Relaxed structures from a DFT study of Ce on In's site in ZnInGaO4 (R3m)

They can include metastable forms and reference structures, such as a clean host or a free molecule. Learned potentials proposed many of the starting structures, and made any amorphous part.

A periodic cell (CeGa9In8O36Zn9, charge +1), relaxed in r2SCAN:
63
Lattice="-4.966 -8.6013 0 4.966 -8.6013 0 -1.6553 -4.7785 8.5883" pbc="T T T"
Zn -3.309 -11.466 0.002
Zn -0.007 -11.462 0.028
Zn -1.658 -8.606 0.002
Zn -3.304 -5.754 0.027
Zn -1.635 -2.862 0.026
O -1.659 -12.43 0.542
O 1.66 -12.427 0.526
O 0.003 -9.551 0.541
O -1.643 -6.694 0.55
O 0.008 -3.833 0.55
O -0.003 -15.327 0.558
O -3.339 -9.542 0.565
O 3.34 -9.537 0.556
O 1.651 -6.688 0.553
Ga 0 -15.27 2.497
O -1.656 -14.335 2.492
O 1.662 -14.335 2.484
Ga -1.651 -12.426 2.514
Ga 1.656 -12.423 2.509
O -3.306 -11.474 2.494
O 0.004 -11.47 2.481
O 3.314 -11.474 2.484
Ga -3.289 -9.569 2.501
Ga 0.004 -9.558 2.514
Ga 3.293 -9.566 2.497
O -1.648 -8.602 2.493
O 1.655 -8.6 2.49
Ga -1.649 -6.693 2.517
Ga 1.657 -6.69 2.517
O 0.003 -5.735 2.539
Ga 0.006 -3.825 2.517
O 0.002 -17.203 2.697
O -3.29 -15.304 4.48
O -0.001 -15.17 4.458
O -4.962 -12.4 4.476
O -1.644 -12.423 4.467
O 1.649 -12.42 4.459
O -3.205 -9.618 4.463
O 0.005 -9.566 4.466
O 3.206 -9.616 4.457
O -1.673 -6.706 4.476
Ce 0 -17.203 5.468
In 1.676 -14.294 5.544
In 0.001 -11.466 5.542
In 3.285 -11.506 5.544
In 0.002 -5.734 5.506
In -1.679 -14.29 5.56
In -3.282 -11.511 5.559
In -1.602 -8.605 5.559
In 1.604 -8.603 5.561
O -1.702 -16.22 6.625
O -3.332 -13.389 6.62
O 0.005 -13.38 6.612
O -4.968 -10.566 6.63
O -1.656 -10.512 6.608
O 1.66 -10.516 6.613
O -3.264 -7.617 6.629
O -0.002 -7.62 6.62
O -1.643 -4.785 6.59
Zn -1.65 -4.781 8.533
Zn 0.003 -13.371 8.583
Zn -1.65 -10.517 8.576
Zn 1.65 -10.519 8.584

A periodic cell (CeGa25In24O100Zn25, charge +1), relaxed in r2SCAN:
175
Lattice="-8.2766 -4.7785 8.5883 0 9.557 8.5883 -8.2766 4.7785 -8.5883" pbc="T T T"
Ga -9.947 3.814 -6.07
Ga -6.605 3.814 -6.07
Ga -8.276 6.709 -6.071
O -8.276 4.779 -5.875
O -10.022 3.773 -4.103
O -6.532 3.772 -4.103
O -8.277 6.794 -4.103
Ce -8.274 4.779 -3.081
In -13.255 1.905 -3.033
In -9.965 1.856 -3.019
In -6.589 1.856 -3.018
In -3.3 1.905 -3.033
In -11.653 4.779 -3.018
In -4.901 4.779 -3.018
In -9.964 7.704 -3.018
In -6.589 7.703 -3.019
In -8.277 10.527 -3.033
O -8.277 2.82 -1.962
O -11.591 2.865 -1.971
O -4.963 2.866 -1.971
O -9.973 5.758 -1.963
O -6.58 5.76 -1.962
O -8.276 8.606 -1.971
Zn -8.276 2.844 0.029
Zn -11.597 2.861 0
Zn -4.955 2.861 0
Zn -9.95 5.745 0.03
Zn -6.6 5.746 0.028
Zn -8.276 8.614 0
O -8.275 4.779 0.523
O -13.251 1.907 0.563
O -9.941 1.904 0.552
O -6.611 1.903 0.553
O -3.302 1.907 0.563
O -11.598 4.775 0.552
O -4.953 4.775 0.553
O -9.934 7.658 0.552
O -6.619 7.658 0.552
O -8.277 10.523 0.563
Ga -11.584 -0.958 2.529
Ga -8.276 -0.959 2.525
Ga -4.968 -0.958 2.529
O -13.239 0.001 2.52
O -9.93 -0.001 2.505
O -6.621 -0.002 2.505
O -3.312 0.001 2.521
Ga -13.242 1.912 2.531
Ga -9.933 1.909 2.526
Ga -6.618 1.908 2.526
Ga -3.31 1.911 2.531
O -14.895 2.869 2.521
O -11.589 2.865 2.513
O -8.275 2.868 2.486
O -4.962 2.865 2.514
O -1.656 2.869 2.52
Ga -14.898 4.783 2.528
Ga -11.59 4.778 2.525
Ga -8.275 4.778 2.517
Ga -4.961 4.778 2.526
Ga -1.654 4.783 2.529
O -13.242 5.735 2.504
O -9.929 5.733 2.484
O -6.621 5.734 2.486
O -3.308 5.736 2.505
Ga -13.244 7.647 2.525
Ga -9.932 7.649 2.525
Ga -6.619 7.649 2.526
Ga -3.307 7.647 2.525
O -11.587 8.601 2.504
O -8.276 8.604 2.513
O -4.964 8.601 2.505
Ga -11.59 10.511 2.528
Ga -8.276 10.513 2.531
Ga -4.962 10.512 2.528
O -9.931 11.466 2.521
O -6.62 11.466 2.52
O -11.566 -0.96 4.483
O -8.277 -0.956 4.475
O -4.989 -0.96 4.483
O -13.252 1.907 4.493
O -9.927 1.913 4.474
O -6.627 1.912 4.474
O -3.301 1.906 4.494
O -14.892 4.802 4.482
O -11.585 4.784 4.473
O -8.277 4.779 4.465
O -4.969 4.783 4.474
O -1.662 4.801 4.482
O -13.244 7.647 4.475
O -9.935 7.641 4.473
O -6.62 7.642 4.474
O -3.31 7.647 4.475
O -11.604 10.497 4.482
O -8.277 10.524 4.493
O -4.951 10.497 4.482
In -8.277 -2.866 5.541
In -11.575 2.876 5.549
In -4.979 2.875 5.549
In -14.898 8.602 5.541
In -8.277 8.587 5.549
In -1.657 8.602 5.541
In -9.916 0.001 5.554
In -6.638 0.001 5.554
In -8.277 2.871 5.552
In -13.234 5.749 5.554
In -9.929 5.733 5.552
In -6.625 5.733 5.552
In -3.319 5.749 5.554
In -11.596 8.588 5.554
In -4.959 8.588 5.554
O -9.925 -1.914 6.618
O -6.629 -1.914 6.618
O -11.56 0.968 6.621
O -8.277 0.962 6.617
O -4.994 0.967 6.621
O -13.22 3.842 6.621
O -9.927 3.827 6.613
O -6.627 3.827 6.613
O -3.334 3.842 6.621
O -14.897 6.699 6.618
O -11.583 6.688 6.616
O -8.277 6.684 6.613
O -4.971 6.688 6.617
O -1.657 6.699 6.618
O -9.937 9.528 6.621
O -6.618 9.528 6.621
O -13.25 9.553 6.618
O -3.305 9.553 6.618
Zn -9.93 -1.914 8.583
Zn -6.623 -1.914 8.583
Zn -11.57 0.961 8.592
Zn -8.276 0.959 8.584
Zn -4.981 0.961 8.592
Zn -13.23 3.835 8.592
Zn -9.927 3.826 8.582
Zn -6.626 3.826 8.582
Zn -3.322 3.834 8.592
Zn -14.9 6.694 8.583
Zn -11.585 6.689 8.584
Zn -8.277 6.685 8.582
Zn -4.968 6.689 8.584
Zn -1.654 6.694 8.583
Zn -9.936 9.542 8.592
Zn -6.617 9.541 8.592
Zn -13.247 9.558 8.583
Zn -3.307 9.557 8.583
O -11.582 2.871 9.146
O -8.277 2.867 9.148
O -4.971 2.871 9.146
O -13.246 5.746 9.15
O -9.933 5.735 9.148
O -6.62 5.735 9.148
O -3.307 5.746 9.15
O -11.599 8.6 9.15
O -8.277 8.596 9.146
O -8.276 -2.897 9.166
O -9.923 -0.008 9.15
O -6.629 -0.008 9.15
O -14.924 8.617 9.166
O -4.954 8.599 9.15
O -1.629 8.617 9.167
O -8.275 0.956 11.103
Ga -8.276 2.868 11.116
O -9.93 3.823 11.1
O -6.621 3.823 11.1
Ga -9.931 5.734 11.115
Ga -6.621 5.734 11.115
O -11.586 6.69 11.103
O -8.275 6.688 11.1
O -4.965 6.69 11.103
O -8.277 2.869 13.067
O -9.931 5.734 13.066
O -6.623 5.734 13.067
O -8.277 4.779 15.188
Zn -8.277 4.779 17.134

A periodic cell (CeGa9In8O36Zn9, charge +1), relaxed in HSE06:
63
Lattice="-4.966 -8.6013 0 4.966 -8.6013 0 -1.6553 -4.7785 8.5883" pbc="T T T"
Zn -0.012 -11.461 0.019
Zn -1.657 -8.6 0
Zn -3.305 -5.75 0.019
Zn -1.639 -2.864 0.019
Zn 1.653 -2.866 0
O -1.659 -12.427 0.549
O 1.656 -12.425 0.53
O 0 -9.554 0.549
O -0.003 -15.323 0.56
O -3.336 -9.543 0.568
O 3.337 -9.54 0.559
O -1.646 -6.69 0.557
O 1.651 -6.688 0.56
O 0.004 -3.831 0.557
Ga 0 -15.272 2.495
O -1.654 -14.336 2.499
O 1.662 -14.335 2.49
Ga -1.652 -12.427 2.518
Ga 1.657 -12.424 2.511
O -3.305 -11.474 2.502
O 0.005 -11.47 2.492
O 3.314 -11.473 2.49
Ga -3.288 -9.57 2.5
Ga 0.004 -9.558 2.518
Ga 3.295 -9.566 2.495
O -1.647 -8.603 2.501
O 1.657 -8.601 2.499
Ga -1.648 -6.693 2.522
Ga 1.658 -6.691 2.522
O 0.004 -5.736 2.544
Ga 0.006 -3.827 2.522
O 0.004 -17.204 2.701
O -3.29 -15.303 4.485
O 0 -15.194 4.462
O -4.962 -12.403 4.482
O -1.646 -12.424 4.473
O 1.652 -12.422 4.464
O -3.223 -9.607 4.468
O 0.005 -9.565 4.473
O 3.226 -9.605 4.462
O -1.672 -6.704 4.482
Ce 0.001 -17.203 5.453
In 1.674 -14.297 5.543
In 0.003 -11.47 5.543
In 3.287 -11.502 5.543
In 0.004 -5.736 5.509
In -1.675 -14.295 5.559
In -3.284 -11.507 5.557
In -1.608 -8.604 5.557
In 1.61 -8.603 5.56
O -1.675 -16.234 6.601
O -3.328 -13.387 6.608
O 0.005 -13.382 6.602
O -4.967 -10.537 6.607
O -1.655 -10.512 6.599
O 1.66 -10.515 6.602
O -3.289 -7.631 6.607
O -0.002 -7.625 6.608
O -1.644 -4.784 6.582
Zn -1.651 -4.781 8.536
Zn -0.002 -13.37 8.581
Zn -1.651 -10.516 8.575
Zn 1.646 -10.516 8.581

A periodic cell (CeGa9In8O36Zn9, net moment 1 μB), relaxed in HSE06:
63
Lattice="-4.966 -8.6013 0 4.966 -8.6013 0 -1.6553 -4.7785 8.5883" pbc="T T T"
Zn -0.024 -11.455 0.001
Zn 1.655 -8.593 0
Zn -3.31 -5.762 0.016
Zn 3.303 -5.738 0
Zn -1.631 -2.854 0.016
O 1.649 -12.421 0.515
O -1.639 -6.693 0.55
O -0.01 -15.326 0.581
O -1.658 -12.426 0.556
O 0 -9.554 0.556
O -3.334 -9.543 0.576
O 3.337 -9.531 0.58
O 1.65 -6.687 0.553
O 0.012 -3.835 0.55
Ga -0.001 -15.264 2.52
O -1.668 -14.331 2.477
O 1.674 -14.33 2.46
Ga -1.656 -12.427 2.523
Ga 1.658 -12.425 2.504
O -3.309 -11.483 2.477
O 0.005 -11.47 2.5
O 3.316 -11.485 2.459
Ga -3.282 -9.573 2.521
Ga 0.003 -9.554 2.523
Ga 3.287 -9.568 2.52
O -1.641 -8.594 2.477
O 1.646 -8.591 2.477
Ga -1.643 -6.689 2.512
Ga 1.651 -6.687 2.515
O 0.003 -5.735 2.515
Ga 0.007 -3.832 2.512
O 0.006 -17.205 2.698
O 0.002 -15.099 4.438
O -3.142 -9.653 4.445
O 3.145 -9.654 4.438
O -3.305 -15.294 4.462
O -4.963 -12.418 4.458
O -1.65 -12.425 4.472
O 1.656 -12.424 4.459
O 0.004 -9.56 4.472
O -1.659 -6.694 4.458
Ce 0.003 -17.203 5.496
In 1.676 -14.3 5.546
In 0.005 -11.47 5.538
In 3.291 -11.502 5.546
In 0.003 -5.734 5.51
In -1.676 -14.299 5.558
In -3.29 -11.505 5.559
In -1.612 -8.599 5.559
In 1.614 -8.6 5.558
O -1.783 -16.172 6.629
O -3.329 -13.388 6.605
O 0.005 -13.369 6.616
O -4.97 -10.662 6.642
O -1.643 -10.518 6.605
O 1.65 -10.52 6.616
O -3.182 -7.566 6.643
O -0.001 -7.623 6.605
O -1.643 -4.784 6.587
Zn -1.651 -4.781 8.543
Zn -3.313 -13.381 8.583
Zn -1.649 -10.516 8.567
Zn 0 -7.643 8.584

A periodic cell (CeGa9In8O36Zn9, charge +1), relaxed in DD-RSH-CAM:
63
Lattice="-4.966 -8.6013 0 4.966 -8.6013 0 -1.6553 -4.7785 8.5883" pbc="T T T"
Zn -0.011 -11.462 0.023
Zn -1.657 -8.6 0.005
Zn -3.304 -5.749 0.024
Zn -1.639 -2.865 0.023
Zn 1.653 -2.867 0.005
O 1.656 -12.425 0.543
O -0.002 -15.323 0.572
O -1.658 -12.427 0.56
O 0.001 -9.554 0.56
O -3.336 -9.543 0.579
O 3.337 -9.54 0.572
O -1.646 -6.69 0.568
O 1.651 -6.688 0.571
O 0.004 -3.831 0.568
Ga 0 -15.269 2.499
O -1.655 -14.336 2.499
O 1.662 -14.335 2.49
Ga -1.652 -12.427 2.522
Ga 1.656 -12.424 2.515
O -3.305 -11.474 2.502
O 0.004 -11.47 2.493
O 3.313 -11.474 2.49
Ga -3.285 -9.571 2.503
Ga 0.004 -9.558 2.522
Ga 3.291 -9.568 2.499
O -1.647 -8.602 2.501
O 1.656 -8.601 2.499
Ga -1.648 -6.692 2.526
Ga 1.657 -6.691 2.525
O 0.004 -5.736 2.543
Ga 0.006 -3.827 2.526
O 0.003 -17.204 2.704
O -3.292 -15.302 4.484
O 0.001 -15.189 4.461
O -4.962 -12.405 4.482
O -1.646 -12.424 4.473
O 1.652 -12.422 4.464
O -3.219 -9.61 4.466
O 0.005 -9.564 4.473
O 3.222 -9.608 4.461
O -1.67 -6.703 4.482
Ce 0.002 -17.203 5.431
In 1.675 -14.296 5.537
In 0.002 -11.469 5.536
In 3.286 -11.504 5.537
In 0.004 -5.736 5.505
In -1.676 -14.293 5.553
In -3.283 -11.509 5.551
In -1.606 -8.605 5.551
In 1.609 -8.604 5.553
O -1.674 -16.235 6.588
O -3.326 -13.386 6.597
O 0.005 -13.38 6.592
O -4.967 -10.534 6.594
O -1.654 -10.512 6.588
O 1.659 -10.515 6.592
O -3.292 -7.633 6.594
O -0.002 -7.627 6.597
O -1.645 -4.783 6.572
Zn -1.651 -4.781 8.538
Zn -0.002 -13.37 8.585
Zn -1.651 -10.516 8.579
Zn 1.646 -10.516 8.586

A periodic cell (CeGa9In8O36Zn9, net moment 1 μB), relaxed in DD-RSH-CAM:
63
Lattice="-4.966 -8.6013 0 4.966 -8.6013 0 -1.6553 -4.7785 8.5883" pbc="T T T"
Zn -3.31 -11.466 -0.001
Zn -0.025 -11.453 0.003
Zn -1.657 -8.602 -0.001
Zn 1.655 -8.592 0.005
Zn -3.309 -5.765 0.019
Zn 3.303 -5.738 0.005
Zn -1.627 -2.853 0.023
O 1.649 -12.421 0.522
O -0.009 -15.326 0.593
O -1.657 -12.425 0.566
O 0 -9.554 0.566
O -3.334 -9.544 0.587
O 3.336 -9.53 0.592
O -1.638 -6.694 0.561
O 1.65 -6.687 0.563
O 0.013 -3.836 0.561
Ga -0.002 -15.262 2.524
O -1.669 -14.33 2.478
O 1.673 -14.33 2.459
Ga -1.656 -12.427 2.525
Ga 1.658 -12.425 2.506
O -3.309 -11.483 2.478
O 0.005 -11.47 2.498
O 3.315 -11.487 2.458
Ga -3.28 -9.574 2.526
Ga 0.002 -9.554 2.526
Ga 3.283 -9.57 2.523
O -1.642 -8.594 2.478
O 1.644 -8.59 2.477
Ga -1.643 -6.69 2.514
Ga 1.65 -6.686 2.517
O 0.003 -5.735 2.513
Ga 0.007 -3.833 2.515
O 0.004 -17.206 2.695
O 0 -15.093 4.438
O -3.14 -9.657 4.446
O 3.138 -9.658 4.435
O -3.308 -15.292 4.459
O -4.963 -12.42 4.456
O -1.649 -12.424 4.47
O 1.656 -12.424 4.457
O 0.003 -9.561 4.472
O -1.657 -6.693 4.456
Ce 0.005 -17.202 5.485
In 1.678 -14.298 5.542
In 0.006 -11.47 5.534
In 3.29 -11.504 5.541
In 0.002 -5.734 5.507
In -1.679 -14.293 5.552
In -3.287 -11.511 5.553
In -1.609 -8.598 5.554
In 1.612 -8.601 5.552
O -1.786 -16.167 6.617
O -3.328 -13.388 6.595
O 0.004 -13.367 6.607
O -4.966 -10.668 6.631
O -1.642 -10.519 6.596
O 1.649 -10.52 6.608
O -3.173 -7.561 6.636
O 0.001 -7.625 6.594
O -1.644 -4.782 6.578
Zn -1.651 -4.78 8.546
Zn -1.648 -10.517 8.571
